Relaxed structures: Ga7PAs6

One point defect at a time was put into Ga7PAs6: Ga vacancy (site 7 of 7); Ga-on-As antisite (site 6 of 6). The perfect cell has 42 atoms. Its lattice was held, and the atoms relaxed.

A neutral Ga vacancy (site 7 of 7) in Ga7PAs6 (R3m), 42-atom cell, relaxed in r2SCAN:
41
Lattice="-5.9785 -3.4517 0 -5.9785 3.4517 0 1.9928 -1.1506 -22.7829" pbc="T T T"
Ga -1.993 -1.207 -22.777
Ga -9.915 -1.122 -22.777
Ga -6.028 -1.122 -22.776
As -3.986 0 -22.005
As 0 0 -22.005
As -7.971 0 -21.801
Ga -5.977 -3.452 -19.541
Ga -3.985 -0.001 -19.541
As -3.809 -2.403 -18.846
As -7.971 -2.099 -18.847
As -6.153 1.049 -18.847
Ga -7.971 -2.288 -16.401
Ga -3.974 -2.308 -16.398
Ga -5.99 1.143 -16.401
As -5.977 -1.151 -15.527
As -1.992 -1.149 -15.527
As -3.986 2.3 -15.527
Ga -5.973 -1.154 -13.066
Ga -1.993 -1.144 -13.066
Ga -3.991 2.298 -13.066
As -7.972 0 -12.229
As -3.986 0 -12.216
As 0 0 -12.216
Ga -7.972 0 -9.761
Ga -3.986 0 -9.752
Ga 0 0 -9.752
As -7.971 -2.3 -8.916
As -3.985 -2.302 -8.911
As -5.98 1.15 -8.916
Ga -7.971 -2.3 -6.447
Ga -3.985 -2.301 -6.44
Ga -5.98 1.15 -6.447
As -5.981 -1.149 -5.608
As -1.991 -1.149 -5.609
As -3.986 2.298 -5.609
Ga -5.979 -1.15 -3.127
Ga -1.993 -1.15 -3.127
Ga -3.986 2.301 -3.127
P -5.97 -3.447 -2.392
P -7.981 0.005 -2.392
P -3.986 -0.01 -2.392

A neutral Ga vacancy (site 7 of 7) in Ga7PAs6 (R3m), 42-atom cell, relaxed in PBEsol:
41
Lattice="-5.9707 -3.4472 0 -5.9707 3.4472 0 1.9902 -1.1491 -22.7286" pbc="T T T"
Ga -1.989 -1.229 -22.698
Ga -9.881 -1.11 -22.698
Ga -6.039 -1.109 -22.698
As -3.98 0 -21.943
As 0.001 0 -21.943
As -7.96 0 -21.626
Ga -5.969 -3.446 -19.482
Ga -3.98 -0.002 -19.482
As -3.749 -2.432 -18.842
As -7.961 -2.034 -18.845
As -6.199 1.017 -18.845
Ga -7.961 -2.281 -16.395
Ga -3.966 -2.306 -16.392
Ga -5.986 1.14 -16.395
As -5.968 -1.151 -15.516
As -1.99 -1.144 -15.517
As -3.984 2.296 -15.517
Ga -5.964 -1.153 -13.055
Ga -1.991 -1.14 -13.055
Ga -3.989 2.294 -13.055
As -5.971 -3.446 -12.198
As -7.962 0.001 -12.218
As -3.981 0 -12.198
Ga -5.97 -3.446 -9.733
Ga -7.963 0.001 -9.748
Ga -3.981 -0.001 -9.733
As -7.961 -2.296 -8.895
As -3.979 -2.299 -8.888
As -5.973 1.148 -8.895
Ga -7.961 -2.297 -6.426
Ga -3.98 -2.299 -6.415
Ga -5.972 1.148 -6.426
As -5.974 -1.147 -5.581
As -1.986 -1.146 -5.582
As -3.981 2.293 -5.582
Ga -5.973 -1.148 -3.099
Ga -1.988 -1.147 -3.099
Ga -3.981 2.295 -3.099
P -5.958 -3.44 -2.364
P -7.974 0.007 -2.365
P -3.98 -0.014 -2.364

A neutral Ga-on-As antisite (site 6 of 6) in Ga7PAs6 (R3m), 42-atom cell, relaxed in r2SCAN:
42
Lattice="-5.9785 -3.4517 0 -5.9785 3.4517 0 1.9928 -1.1506 -22.7829" pbc="T T T"
As -5.976 -3.451 -22.029
As -3.985 -0.002 -22.029
Ga -7.966 -0.003 -21.917
Ga -3.991 0.003 -19.551
Ga -0.006 0.003 -19.551
Ga -7.98 0.005 -19.537
As -3.996 -2.295 -18.705
As -5.981 1.156 -18.707
As -1.999 1.15 -18.707
Ga -4.003 -2.291 -16.266
Ga -1.996 1.137 -16.267
Ga -5.969 1.16 -16.267
As -1.996 -1.159 -15.446
As -9.958 -1.143 -15.446
As -5.991 -1.143 -15.446
Ga -1.994 -1.153 -13.005
Ga -9.962 -1.148 -13.005
Ga -5.983 -1.148 -13.005
As -7.973 0.001 -12.18
As -3.987 0.001 -12.189
As -0.002 0.001 -12.189
Ga -7.969 -0.002 -9.738
Ga -3.984 0 -9.745
Ga 0.001 -0.001 -9.745
As -3.985 -2.302 -8.93
As -1.991 1.149 -8.924
As -5.976 1.15 -8.924
Ga -3.982 -2.303 -6.487
Ga -5.975 1.149 -6.478
Ga -1.99 1.148 -6.478
As -5.973 -1.154 -5.666
As -1.992 -1.154 -5.665
As -9.961 -1.149 -5.665
Ga -5.965 -1.158 -3.214
Ga -1.996 -1.158 -3.213
Ga -9.96 -1.144 -3.213
P -7.956 -0.009 -2.485
P -3.981 0.008 -2.482
P -0.004 -0.008 -2.482
Ga -5.944 -3.435 -0.123
Ga -8.005 0.019 -0.129
Ga -3.983 -0.038 -0.123

A neutral Ga-on-As antisite (site 6 of 6) in Ga7PAs6 (R3m), 42-atom cell, relaxed in PBEsol:
42
Lattice="-5.9707 -3.4472 0 -5.9707 3.4472 0 1.9902 -1.1491 -22.7286" pbc="T T T"
As -5.967 -3.446 -21.982
As -3.98 -0.003 -21.982
Ga -7.957 -0.002 -21.865
Ga -7.971 0.006 -19.489
Ga -3.987 0.003 -19.513
Ga -0.006 0.004 -19.513
As -3.992 -2.292 -18.664
As -1.997 1.149 -18.667
As -5.974 1.155 -18.667
Ga -3.999 -2.287 -16.228
Ga -1.994 1.134 -16.231
Ga -5.959 1.16 -16.231
As -1.994 -1.16 -15.411
As -9.944 -1.141 -15.411
As -5.985 -1.141 -15.411
Ga -1.991 -1.152 -12.974
Ga -9.949 -1.146 -12.974
Ga -5.976 -1.146 -12.973
As -3.982 0.001 -12.161
As -0.002 0.001 -12.161
As -7.962 0.001 -12.149
Ga -7.958 -0.002 -9.712
Ga -3.979 0 -9.72
Ga 0.001 -0.001 -9.72
As -3.98 -2.299 -8.908
As -5.968 1.149 -8.9
As -1.989 1.147 -8.9
Ga -3.977 -2.3 -6.469
Ga -5.967 1.148 -6.458
Ga -1.987 1.146 -6.458
As -5.965 -1.153 -5.649
As -1.99 -1.153 -5.648
As -9.948 -1.147 -5.648
Ga -5.956 -1.157 -3.2
Ga -1.994 -1.157 -3.199
Ga -9.946 -1.142 -3.199
P -7.945 -0.009 -2.481
P -3.975 0.008 -2.476
P -0.005 -0.009 -2.476
Ga -5.933 -3.43 -0.122
Ga -8 0.023 -0.129
Ga -3.976 -0.042 -0.122
